Relaxed structures: TaNb3P4

Biaxial strain was applied to TaNb3P4 in the (010) plane. Positive strain is tensile. Indices refer to the conventional cell of the ordered crystal (Pmm2). On the tetragonal axes of the simpler crystal in which Nb and Ta aren't told apart, (010) is of the type {100}. The atoms and the rest of the lattice relaxed, so that the only stress is the imposed one.

TaNb3P4 (Pmm2), relaxed in r2SCAN (VASP):
{"group": "Pmm2", "cell": {"a": 3.332, "b": 3.337, "c": 11.427}, "sites": [["Nb", "1a", 0, 0, 0.4995], ["Nb", "1c", 0.5, 0, 0.7501], ["Nb", "1d", 0.5, 0.5, 0.0003], ["P", "1a", 0, 0, 0.0832], ["P", "1b", 0, 0.5, 0.833], ["P", "1c", 0.5, 0, 0.3323], ["P", "1d", 0.5, 0.5, 0.5828], ["Ta", "1b", 0, 0.5, 0.2495]]}

TaNb3P4 (Pmm2), -1.2% biaxial strain in the (010) plane, relaxed in r2SCAN (VASP):
{"group": "Pmm2", "cell": {"a": 3.292, "b": 3.369, "c": 11.29}, "sites": [["Nb", "1a", 0, 0, 0.5001], ["Nb", "1c", 0.5, 0, 0.75], ["Nb", "1d", 0.5, 0.5, 0.0008], ["P", "1a", 0, 0, 0.0832], ["P", "1b", 0, 0.5, 0.8323], ["P", "1c", 0.5, 0, 0.3319], ["P", "1d", 0.5, 0.5, 0.5828], ["Ta", "1b", 0, 0.5, 0.2494]]}

TaNb3P4 (Pmm2), -1.2% biaxial strain in the (010) plane, relaxed in PBEsol (VASP):
{"group": "Pmm2", "cell": {"a": 3.274, "b": 3.354, "c": 11.144}, "sites": [["Nb", "1a", 0, 0, 0.5006], ["Nb", "1c", 0.5, 0, 0.7504], ["Nb", "1d", 0.5, 0.5, 0.0009], ["P", "1a", 0, 0, 0.0825], ["P", "1b", 0, 0.5, 0.8317], ["P", "1c", 0.5, 0, 0.3318], ["P", "1d", 0.5, 0.5, 0.5827], ["Ta", "1b", 0, 0.5, 0.2498]]}

TaNb3P4 (Pmm2), +1.2% biaxial strain in the (010) plane, relaxed in r2SCAN (VASP):
{"group": "Pmm2", "cell": {"a": 3.306, "b": 3.371, "c": 11.564}, "sites": [["Nb", "1a", 0, 0, 0.5011], ["Nb", "1b", 0, 0.5, 0.2498], ["Nb", "1d", 0.5, 0.5, 0.0002], ["P", "1a", 0, 0, 0.9168], ["P", "1b", 0, 0.5, 0.6673], ["P", "1c", 0.5, 0, 0.1665], ["P", "1d", 0.5, 0.5, 0.4173], ["Ta", "1c", 0.5, 0, 0.7504]]}

TaNb3P4 (Pmm2), +1.2% biaxial strain in the (010) plane, relaxed in PBEsol (VASP):
{"group": "Pmm2", "cell": {"a": 3.287, "b": 3.354, "c": 11.415}, "sites": [["Nb", "1a", 0, 0, 0.5006], ["Nb", "1b", 0, 0.5, 0.2496], ["Nb", "1d", 0.5, 0.5, 0.0003], ["P", "1a", 0, 0, 0.9176], ["P", "1b", 0, 0.5, 0.667], ["P", "1c", 0.5, 0, 0.1668], ["P", "1d", 0.5, 0.5, 0.4175], ["Ta", "1c", 0.5, 0, 0.7501]]}

TaNb3P4 (Pmm2), +2.4% biaxial strain in the (010) plane, relaxed in r2SCAN (VASP):
{"group": "Pmm2", "cell": {"a": 3.276, "b": 3.411, "c": 11.701}, "sites": [["Nb", "1a", 0, 0, 0.5017], ["Nb", "1b", 0, 0.5, 0.2497], ["Nb", "1d", 0.5, 0.5, 0.0007], ["P", "1a", 0, 0, 0.9167], ["P", "1b", 0, 0.5, 0.667], ["P", "1c", 0.5, 0, 0.166], ["P", "1d", 0.5, 0.5, 0.4174], ["Ta", "1c", 0.5, 0, 0.7502]]}

TaNb3P4 (Pmm2), +2.4% biaxial strain in the (010) plane, relaxed in PBEsol (VASP):
{"group": "Pmm2", "cell": {"a": 3.255, "b": 3.394, "c": 11.55}, "sites": [["Nb", "1a", 0, 0, 0.5013], ["Nb", "1b", 0, 0.5, 0.2495], ["Nb", "1d", 0.5, 0.5, 0.0008], ["P", "1a", 0, 0, 0.9175], ["P", "1b", 0, 0.5, 0.6665], ["P", "1c", 0.5, 0, 0.1662], ["P", "1d", 0.5, 0.5, 0.4176], ["Ta", "1c", 0.5, 0, 0.7499]]}

TaNb3P4 (Pmm2), +2.4% biaxial strain in the (010) plane, other dimensions held, relaxed in r2SCAN (VASP):
{"group": "Pmm2", "cell": {"a": 3.337, "b": 3.411, "c": 11.701}, "sites": [["Nb", "1a", 0, 0, 0.5013], ["Nb", "1b", 0, 0.5, 0.2498], ["Nb", "1d", 0.5, 0.5, 0.0002], ["P", "1a", 0, 0, 0.9166], ["P", "1b", 0, 0.5, 0.6675], ["P", "1c", 0.5, 0, 0.1664], ["P", "1d", 0.5, 0.5, 0.4173], ["Ta", "1c", 0.5, 0, 0.7505]]}

TaNb3P4 (Pmm2), +2.4% biaxial strain in the (010) plane, other dimensions held, relaxed in PBEsol (VASP):
{"group": "Pmm2", "cell": {"a": 3.32, "b": 3.394, "c": 11.55}, "sites": [["Nb", "1a", 0, 0, 0.5008], ["Nb", "1b", 0, 0.5, 0.2496], ["Nb", "1d", 0.5, 0.5, 0.0002], ["P", "1a", 0, 0, 0.9173], ["P", "1b", 0, 0.5, 0.6671], ["P", "1c", 0.5, 0, 0.1667], ["P", "1d", 0.5, 0.5, 0.4175], ["Ta", "1c", 0.5, 0, 0.7502]]}
